Relaxed structures: Mg4SnSiO8

One point defect at a time was put into Mg4SnSiO8: O vacancy (next to 1 Si); Si-on-Mg antisite; Sn-on-Mg antisite. The perfect cell has 28 atoms. Its lattice was held, and the atoms relaxed.

A neutral O vacancy (next to 1 Si) in Mg4SnSiO8 (F-43m), 28-atom cell, relaxed in r2SCAN (VASP):
27
Lattice="2.9481 2.9481 -4.1693 -2.9481 -2.9481 -4.1693 -5.8962 5.8962 0" pbc="T T T"
O -2.971 4.298 -7.363
Sn -2.968 5.865 -6.218
Mg 0.024 1.478 -5.232
O -1.335 0.008 -5.149
O -4.337 2.957 -5.145
O -1.577 2.963 -5.15
Mg -5.912 4.407 -5.122
O -4.548 5.872 -5.105
O -1.376 5.892 -5.108
Si 2.944 2.946 -4.165
Si -2.947 2.955 -4.175
O -2.94 -1.49 -3.226
Mg -4.42 0.001 -3.153
O 0.021 1.364 -3.231
O -2.956 1.587 -3.201
O -2.957 4.337 -3.194
O -5.927 4.502 -3.162
O 0.033 4.503 -3.208
Mg -1.47 0.022 -3.145
Mg -4.486 5.834 -3.105
Mg -1.415 5.81 -3.108
Sn 0.021 2.922 -2.081
O -1.392 0.058 -1.036
Mg -2.93 1.492 -1.045
O -1.584 2.981 -0.987
Mg -2.974 4.419 -1.022
O -4.48 5.943 -1.034

A neutral O vacancy (next to 1 Si) in Mg4SnSiO8 (F-43m), 28-atom cell, relaxed in PBE (VASP):
27
Lattice="2.9815 2.9815 -4.2165 -2.9815 -2.9815 -4.2165 -5.963 5.963 0" pbc="T T T"
O -3.012 4.345 -7.443
Sn -3.003 5.93 -6.286
Mg 0.028 1.495 -5.293
O -1.346 0.006 -5.213
O -4.384 2.988 -5.199
O -1.598 2.997 -5.206
Mg -5.978 4.452 -5.176
O -4.6 5.937 -5.161
O -1.397 5.96 -5.159
Si -2.98 2.988 -4.222
O -2.973 -1.5 -3.265
O 0.029 1.381 -3.269
Mg -4.471 0.004 -3.19
Mg -1.486 0.026 -3.184
O -2.99 1.608 -3.239
O -2.991 4.381 -3.229
O -5.995 4.55 -3.195
O 0.037 4.553 -3.246
Mg -4.537 5.893 -3.137
Mg -1.43 5.863 -3.135
Sn 0.023 2.956 -2.106
O -1.409 0.064 -1.053
Mg -2.963 1.512 -1.058
O -1.602 3.017 -1.001
Mg -3.013 4.468 -1.029
O -4.527 6.011 -1.05
Si -0.006 0.009 -0.003

A neutral Si-on-Mg antisite in Mg4SnSiO8 (F-43m), 28-atom cell, spin-polarized, relaxed in PBE (VASP):
28
Lattice="2.9815 2.9815 -4.2165 -2.9815 -2.9815 -4.2165 -5.963 5.963 0" pbc="T T T"
O -0.078 1.417 -7.405
Mg -1.477 2.962 -7.373
Sn -3.015 5.91 -6.264
O -4.224 3.036 -5.273
O -1.496 2.976 -5.263
Mg 0.013 4.451 -5.266
O -1.408 -0.01 -5.156
Mg -0.014 1.454 -5.235
O 1.507 3.002 -5.164
Mg -5.995 4.407 -5.214
O -4.65 5.946 -5.133
Si -2.891 2.971 -4.274
Si 2.9 3.001 -4.173
O -5.938 1.385 -3.459
O -2.883 4.377 -3.377
O -2.96 1.601 -3.256
O 0.008 4.599 -3.257
O -0.034 1.364 -3.213
O -5.981 4.542 -3.199
O -3.008 7.556 -3.216
Mg -1.478 -0.039 -3.143
Mg -4.496 5.907 -3.094
Mg -1.51 5.931 -3.127
Sn 0.033 2.986 -2.135
O -4.197 3.126 -0.997
O -1.667 3.109 -1.02
Si -2.949 4.354 -0.994
O -4.724 6.069 -0.951
